Relaxed structures from a DFT study of Zr on As's site in As2Se3 (P21/c)

They can include metastable forms and reference structures, such as a clean host or a free molecule. Learned potentials proposed many of the starting structures, and made any amorphous part.

A periodic cell (As23Se36Zr, charge +1), relaxed in DD-RSH-CAM:
60
Lattice="0 9.9959 0 0.1042 0 12.0943 12.9675 0 0.0064" pbc="T T T"
As 3.78 6.775 0.186
As 8.148 6.791 0.19
As 12.482 6.81 0.202
Se 4.422 8.821 1.216
Se 8.797 8.83 1.22
Se 0.15 8.87 1.194
Se 1.817 2.126 1.42
Se 6.23 2.099 1.482
Se 10.566 2.067 1.476
Se 2.222 5.97 1.865
Se 6.603 5.966 1.86
Se 10.968 5.98 1.896
As 1.678 8.076 2.871
As 6.01 8.062 2.859
As 10.391 8.097 2.861
As 0.506 3.093 3.195
As 9.124 3.07 3.161
As 4.891 3.099 3.26
Se 8.509 0.947 4.102
Se 12.913 0.951 4.139
Se 4.317 0.985 4.233
Se 0.289 7.045 4.588
Se 4.674 7.059 4.623
Se 9.032 7.094 4.61
Se 2.134 3.829 4.82
Se 6.478 3.835 4.93
Se 10.638 3.753 4.897
As 11.3 1.655 5.791
As 7.109 1.744 5.886
As 2.733 1.794 5.884
As 10.536 8.189 6.158
As 1.633 8.256 6.205
As 6.019 8.311 6.205
Se 2.281 6.231 7.257
Se 10.985 6.157 7.287
Se 6.906 6.364 7.267
Se 12.57 2.694 7.532
Se 4.102 2.942 7.542
Se 8.585 2.881 7.574
Se 4.484 9.055 7.911
Se 9.067 9.266 7.869
Se 0.121 9.035 7.998
As 3.888 6.955 8.903
As 12.54 6.907 8.971
As 8.4 7.161 8.979
Zr 10.933 1.419 9.102
As 7.048 1.962 9.234
As 2.734 1.907 9.251
Se 10.771 3.845 10.103
Se 2.003 3.968 10.211
Se 6.546 4.056 10.246
Se 2.535 7.96 10.638
Se 6.895 8.018 10.659
Se 11.153 7.962 10.658
Se 12.78 1.026 10.842
Se 4.34 1.22 10.913
Se 8.714 1.152 10.854
As 0.424 3.113 11.831
As 9.329 3.243 11.913
As 4.968 3.271 11.94

A periodic cell (As23Se36Zr, net moment 1 μB), relaxed in DD-RSH-CAM:
60
Lattice="0 9.9959 0 0.1042 0 12.0943 12.9675 0 0.0064" pbc="T T T"
As 8.099 6.736 0.233
As 12.456 6.738 0.226
As 3.813 6.762 0.208
Se 0.16 8.812 1.175
Se 4.43 8.815 1.239
Se 8.773 8.803 1.213
Se 1.785 2.072 1.354
Se 10.563 2.068 1.444
Se 6.245 2.069 1.462
Se 2.276 5.963 1.906
Se 6.576 5.953 1.962
Se 10.944 5.979 1.959
As 1.688 8.072 2.877
As 6.011 8.076 2.904
As 10.368 8.12 2.881
As 0.511 3.074 3.133
As 9.136 3.1 3.126
As 4.917 3.07 3.252
Se 8.571 0.982 4.12
Se 12.902 0.96 4.1
Se 4.355 0.961 4.247
Se 0.307 7.04 4.597
Se 4.67 7.109 4.679
Se 9.019 7.234 4.688
Se 2.149 3.807 4.757
Se 10.666 3.82 4.833
Se 6.504 3.831 4.908
As 11.308 1.723 5.749
As 2.726 1.78 5.852
As 7.177 1.763 5.914
As 1.664 8.227 6.225
As 10.59 8.354 6.203
As 6.043 8.323 6.268
Se 2.338 6.193 7.254
Se 10.94 6.248 7.268
Se 6.827 6.31 7.312
Se 12.611 2.764 7.47
Se 4.072 2.929 7.524
Se 8.596 3.021 7.57
Se 9.256 9.481 7.891
Se 0.173 9.004 8.013
Se 4.492 9.05 7.967
Zr 10.868 1.489 8.928
As 3.91 6.931 8.927
As 12.518 6.869 8.966
As 8.307 6.936 9.059
As 2.715 1.878 9.231
As 7.074 2.013 9.211
Se 10.747 3.908 10.094
Se 1.963 3.928 10.186
Se 6.524 4.075 10.27
Se 2.534 7.916 10.661
Se 6.832 7.898 10.709
Se 11.136 7.862 10.691
Se 12.675 0.993 10.768
Se 8.728 1.179 10.813
Se 4.343 1.189 10.877
As 0.355 3.058 11.779
As 4.951 3.232 11.939
As 9.316 3.272 11.896

A periodic cell (As23Se36Zr, charge -1), relaxed in DD-RSH-CAM:
60
Lattice="0 9.9959 0 0.1042 0 12.0943 12.9675 0 0.0064" pbc="T T T"
As 3.786 6.741 0.21
As 7.984 6.673 0.2
As 12.378 6.737 0.205
Se 8.669 8.745 1.194
Se 0.107 8.796 1.173
Se 1.818 1.999 1.33
Se 4.386 8.78 1.266
Se 6.325 2.039 1.442
Se 10.618 2.06 1.438
Se 2.225 5.936 1.891
Se 6.48 5.872 2
Se 10.895 5.96 1.953
As 1.641 8.044 2.864
As 5.947 8 2.938
As 10.269 8.097 2.862
As 0.587 3.03 3.116
As 9.195 3.089 3.126
As 5.008 3.031 3.237
Se 12.951 0.936 4.112
Se 8.663 0.963 4.149
Se 4.49 0.921 4.305
Se 0.279 7.017 4.601
Se 2.238 3.762 4.73
Se 4.58 7.08 4.708
Se 8.959 7.248 4.707
Se 10.732 3.866 4.795
Se 6.581 3.836 4.868
As 11.362 1.774 5.74
As 2.817 1.747 5.851
As 7.256 1.767 5.916
As 1.638 8.205 6.224
As 10.551 8.396 6.192
As 5.989 8.281 6.283
Se 2.284 6.174 7.271
Se 10.877 6.28 7.264
Se 12.691 2.825 7.428
Se 6.699 6.231 7.366
Se 4.125 2.93 7.523
Se 8.669 3.066 7.551
Se 9.292 9.604 7.849
Se 0.126 9.006 8.004
Se 4.449 9.032 7.977
Zr 10.924 1.514 8.848
As 3.874 6.906 8.936
As 8.222 6.838 9.046
As 12.441 6.879 8.969
As 2.774 1.88 9.238
As 7.145 2.111 9.214
Se 10.863 3.92 10.096
Se 2.02 3.926 10.204
Se 6.606 4.158 10.32
Se 12.734 0.966 10.714
Se 11.035 7.848 10.687
Se 2.502 7.9 10.674
Se 6.77 7.86 10.699
Se 8.804 1.226 10.778
Se 4.406 1.17 10.86
As 0.385 3.023 11.759
As 9.41 3.298 11.881
As 5.016 3.204 11.951

A periodic cell (As23Se36Zr, charge -2, net moment 1 μB), relaxed in DD-RSH-CAM:
60
Lattice="0 9.9959 0 0.1042 0 12.0943 12.9675 0 0.0064" pbc="T T T"
As 3.699 6.702 0.207
As 7.944 6.676 0.19
As 12.323 6.741 0.183
Se 1.895 1.921 1.248
Se 0.029 8.797 1.171
Se 8.599 8.757 1.187
Se 4.325 8.747 1.25
Se 6.378 2.005 1.426
Se 10.649 2.052 1.437
Se 2.121 5.917 1.859
Se 10.831 5.969 1.941
Se 6.437 5.848 1.983
As 5.882 7.972 2.922
As 1.573 8.064 2.858
As 10.208 8.108 2.851
As 0.64 2.797 3.111
As 5.05 2.971 3.223
As 9.261 3.08 3.159
Se 0.229 0.705 4.126
Se 8.737 0.968 4.212
Se 4.577 0.873 4.342
Se 0.23 7.016 4.592
Se 2.296 3.685 4.669
Se 4.521 7.045 4.694
Se 8.908 7.298 4.72
Se 6.608 3.814 4.847
Se 10.777 3.858 4.829
As 2.851 1.705 5.846
As 7.292 1.773 5.944
As 11.462 1.808 5.902
As 1.623 8.183 6.201
As 10.513 8.467 6.187
As 5.918 8.261 6.268
Se 2.244 6.132 7.246
Se 10.846 6.331 7.235
Se 6.599 6.203 7.361
Se 4.164 2.932 7.502
Se 12.835 2.888 7.474
Se 8.653 3.161 7.552
Se 9.306 9.641 7.906
Se 0.146 9.012 7.974
Se 4.378 8.997 7.966
Zr 10.882 1.695 8.766
As 3.808 6.864 8.932
As 12.403 6.908 8.947
As 8.136 6.786 9.024
As 2.815 1.884 9.219
As 7.145 2.193 9.224
Se 2.103 3.936 10.201
Se 10.869 4.02 10.154
Se 6.592 4.221 10.356
Se 12.72 1.007 10.672
Se 6.72 7.843 10.688
Se 2.435 7.878 10.662
Se 11.006 7.889 10.666
Se 4.456 1.157 10.832
Se 8.815 1.283 10.755
As 0.457 2.997 11.75
As 9.424 3.321 11.914
As 5.023 3.172 11.978

A periodic cell (As23Se36Zr, charge -3), relaxed in DD-RSH-CAM:
60
Lattice="0 9.9959 0 0.1042 0 12.0943 12.9675 0 0.0064" pbc="T T T"
As 3.631 6.605 0.207
As 7.92 6.694 0.174
As 12.347 6.723 0.178
Se 0.053 8.785 1.142
Se 1.846 1.851 1.214
Se 4.292 8.681 1.227
Se 8.586 8.768 1.177
Se 6.343 1.976 1.428
Se 10.606 2.166 1.484
Se 2.047 5.801 1.773
Se 10.818 6.013 1.941
Se 6.46 5.831 1.99
As 10.241 8.181 2.825
As 5.855 7.954 2.899
As 1.583 8.107 2.867
As 0.587 2.443 3.19
As 4.974 2.915 3.215
As 9.175 3.185 3.205
Se 0.474 0.29 4.139
Se 8.748 1.044 4.238
Se 4.574 0.808 4.34
Se 2.229 3.548 4.646
Se 0.263 6.983 4.583
Se 4.507 7.013 4.678
Se 8.948 7.438 4.723
Se 6.496 3.801 4.851
Se 10.498 4.083 4.945
As 2.84 1.616 5.859
As 7.255 1.783 5.949
As 11.508 2.085 5.949
As 1.677 8.123 6.196
As 10.603 8.573 6.191
As 5.902 8.226 6.26
Se 2.288 6.063 7.242
Se 10.829 6.422 7.242
Se 6.586 6.187 7.365
Se 4.153 2.892 7.501
Se 12.891 3.094 7.546
Se 8.514 3.262 7.546
Se 0.227 9.002 7.946
Se 9.424 9.74 7.933
Se 4.375 8.962 7.973
Zr 10.847 1.96 8.67
As 3.821 6.825 8.942
As 12.418 6.934 8.946
As 8.115 6.845 9.01
As 2.793 1.861 9.22
As 7.107 2.203 9.248
Se 2.139 3.909 10.242
Se 10.819 4.164 10.218
Se 6.509 4.218 10.377
Se 12.625 1.08 10.617
Se 2.419 7.84 10.642
Se 8.847 1.352 10.737
Se 6.681 7.856 10.685
Se 11.058 7.938 10.67
Se 4.438 1.127 10.834
As 0.436 3.002 11.756
As 9.37 3.392 11.942
As 4.966 3.144 11.993
